Relaxed structures: NiAuSn2

Films of NiAuSn2 with (11-20) faces were cut to different thicknesses. Each has the bulk's composition, and bare surfaces. The in-plane lattice was held at the bulk's, and all atoms relaxed.

NiAuSn2 (P-3m1), relaxed in PBE (VASP):
{"group": "P-3m1", "cell": {"a": 4.171, "c": 5.369}, "sites": [["Au", "1b", 0, 0, 0.5], ["Ni", "1a", 0, 0, 0], ["Sn", "2d", "1/3", "2/3", 0.2111]]}

The (11-20) surface of NiAuSn2 (P-3m1), 4.2 Å film, relaxed in PBE (VASP):
8
Lattice="5.3688 0 0 0 7.2242 0 0 0 15.0854" pbc="T T F"
Sn 4.288 1.805 6.092
Sn 1.081 5.419 6.092
Ni 0 0 7.543
Au 2.684 0 7.544
Ni 0 3.612 7.542
Au 2.684 3.612 7.542
Sn 1.081 1.807 8.993
Sn 4.288 5.417 8.993

The (11-20) surface of NiAuSn2 (P-3m1), 6.3 Å film, relaxed in PBE (VASP):
12
Lattice="5.3688 0 0 0 7.2242 0 0 0 17.1708" pbc="T T F"
Sn 4.25 1.266 6.517
Sn 1.119 5.958 6.517
Au 2.684 3.612 6.639
Ni 0 3.612 6.685
Ni 0 0 8.585
Au 2.684 0 8.585
Sn 1.115 2.318 8.585
Sn 4.254 4.906 8.585
Ni 0 3.612 10.486
Au 2.684 3.612 10.532
Sn 4.25 1.266 10.654
Sn 1.119 5.958 10.654

The (11-20) surface of NiAuSn2 (P-3m1), 8.3 Å film, relaxed in PBE (VASP):
16
Lattice="5.3688 0 0 0 7.2242 0 0 0 19.2562" pbc="T T F"
Sn 4.291 1.251 6.448
Sn 1.078 5.973 6.448
Au 2.684 3.612 6.597
Ni 0 3.612 6.655
Au 2.684 0 8.494
Ni 0 0 8.568
Sn 1.137 2.392 8.611
Sn 4.232 4.832 8.611
Sn 4.232 1.22 10.645
Sn 1.137 6.004 10.645
Ni 0 3.612 10.688
Au 2.684 3.612 10.763
Ni 0 0 12.602
Au 2.684 0 12.659
Sn 1.078 2.361 12.808
Sn 4.291 4.863 12.808
